Relaxed structures: Ru7Pt3

A uniaxial stress strained Ru7Pt3 along [001]. Positive strain is tensile. Indices refer to the conventional cell of the ordered crystal (Amm2). On the hexagonal axes of the simpler crystal in which Ru and Pt aren't told apart, [001] is of the type <10-10>. The atoms and the rest of the lattice relaxed, so that the only stress is the imposed one.

Ru7Pt3 (Amm2), -2.4% uniaxial strain along [001], relaxed in PBEsol (VASP):
{"group": "Amm2", "cell": {"a": 4.337, "b": 2.739, "c": 23.004}, "sites": [["Pt", "2a", 0, 0, 0.3348], ["Pt", "2a", 0, 0, 0.7319], ["Pt", "2b", 0.5, 0, 0.4672], ["Ru", "2a", 0, 0, 0.132], ["Ru", "2a", 0, 0, 0.5341], ["Ru", "2a", 0, 0, 0.9345], ["Ru", "2b", 0.5, 0, 0.0679], ["Ru", "2b", 0.5, 0, 0.2671], ["Ru", "2b", 0.5, 0, 0.6647], ["Ru", "2b", 0.5, 0, 0.8658]]}

Ru7Pt3 (Amm2), -1.2% uniaxial strain along [001], relaxed in PBEsol (VASP):
{"group": "Amm2", "cell": {"a": 4.327, "b": 2.727, "c": 23.287}, "sites": [["Pt", "2a", 0, 0, 0.3347], ["Pt", "2a", 0, 0, 0.7316], ["Pt", "2b", 0.5, 0, 0.4674], ["Ru", "2a", 0, 0, 0.1317], ["Ru", "2a", 0, 0, 0.5341], ["Ru", "2a", 0, 0, 0.9344], ["Ru", "2b", 0.5, 0, 0.0681], ["Ru", "2b", 0.5, 0, 0.2674], ["Ru", "2b", 0.5, 0, 0.6646], ["Ru", "2b", 0.5, 0, 0.866]]}

Ru7Pt3 (Amm2), +1.2% uniaxial strain along [001], relaxed in PBEsol (VASP):
{"group": "Amm2", "cell": {"a": 4.306, "b": 2.706, "c": 23.853}, "sites": [["Pt", "2a", 0, 0, 0.2692], ["Pt", "2a", 0, 0, 0.6654], ["Pt", "2b", 0.5, 0, 0.5321], ["Ru", "2a", 0, 0, 0.0657], ["Ru", "2a", 0, 0, 0.4659], ["Ru", "2a", 0, 0, 0.8689], ["Ru", "2b", 0.5, 0, 0.1335], ["Ru", "2b", 0.5, 0, 0.3359], ["Ru", "2b", 0.5, 0, 0.7319], ["Ru", "2b", 0.5, 0, 0.9316]]}

Ru7Pt3 (Amm2), +2.4% uniaxial strain along [001], relaxed in PBEsol (VASP):
{"group": "Amm2", "cell": {"a": 4.295, "b": 2.696, "c": 24.135}, "sites": [["Pt", "2a", 0, 0, 0.3347], ["Pt", "2a", 0, 0, 0.7304], ["Pt", "2b", 0.5, 0, 0.4682], ["Ru", "2a", 0, 0, 0.1308], ["Ru", "2a", 0, 0, 0.5341], ["Ru", "2a", 0, 0, 0.9343], ["Ru", "2b", 0.5, 0, 0.0685], ["Ru", "2b", 0.5, 0, 0.2686], ["Ru", "2b", 0.5, 0, 0.6638], ["Ru", "2b", 0.5, 0, 0.8667]]}

Ru7Pt3 (Amm2), +2.4% uniaxial strain along [001], other dimensions held, relaxed in PBEsol (VASP):
{"group": "Amm2", "cell": {"a": 4.317, "b": 2.716, "c": 24.135}, "sites": [["Pt", "2a", 0, 0, 0.3348], ["Pt", "2a", 0, 0, 0.7305], ["Pt", "2b", 0.5, 0, 0.4681], ["Ru", "2a", 0, 0, 0.1309], ["Ru", "2a", 0, 0, 0.5341], ["Ru", "2a", 0, 0, 0.9344], ["Ru", "2b", 0.5, 0, 0.0685], ["Ru", "2b", 0.5, 0, 0.2685], ["Ru", "2b", 0.5, 0, 0.6637], ["Ru", "2b", 0.5, 0, 0.8665]]}
